Trigonal InGa7Te8 from first principles

This crystal was modelled from InGa7Se8 (P3m1; itself made from GaSe by substitution) by replacing Se by Te.

Method
We optimised the atoms and lattice with plane-wave PBE+D3(BJ) in GPAW, keeping the symmetry. We then ran the hybrid HSE06@PBE (GPAW) on the result. For comparison we relaxed it with the machine-learned potential SevenNet-0+D3(BJ).

Computing times, on virtual CPUs of a shared server
Method | k-points | One run
PBE+D3(BJ) (GPAW) | 7×7×1 | 3.5 min on 2 CPUs
HSE06@PBE (GPAW) | 4×4×1 | 1.8 min on 4 CPUs
SevenNet-0+D3(BJ) | n/a | under 1 s on 1 CPU
One run is the wall time to compute the 16-atom cell from scratch, at fixed geometry with those k-points, plus any analysis of its bands, orbitals and charges, which differs between methods.

Spin-orbit coupling is left out of the properties listed below, though the crystal holds Te.

Structure
Trigonal, P3m1 (No. 156), with a = 4.108 Å, c = 33.330 Å
Ga 1a (0, 0, 0.9580), 1a (0, 0, 0.5371), 1b (1/3, 2/3, 0.7841), 1b (1/3, 2/3, 0.7106), 1a (0, 0, 0.4636), 1b (1/3, 2/3, 0.2902), 1b (1/3, 2/3, 0.2167)
Te 1b (1/3, 2/3, 0.5750), 1b (1/3, 2/3, 0.9198), 1c (2/3, 1/3, 0.6727), 1c (2/3, 1/3, 0.8221), 1b (1/3, 2/3, 0.0812), 1b (1/3, 2/3, 0.4258), 1c (2/3, 1/3, 0.1787), 1c (2/3, 1/3, 0.3282)
In 1a (0, 0, 0.0362)

Stability
At 0 K, SevenNet-0+D3(BJ) finds a vibration that is very soft or unstable.

Properties
Property | Method and value
Band gap (eV) | PBE+D3(BJ) gives 0.21, HSE06@PBE gives 0.66
Formation energy (eV/atom) | PBE+D3(BJ) gives −0.302, SevenNet-0+D3(BJ) gives −0.307
Volume per atom (Å³) | PBE+D3(BJ) gives 30.44, SevenNet-0+D3(BJ) gives 30.54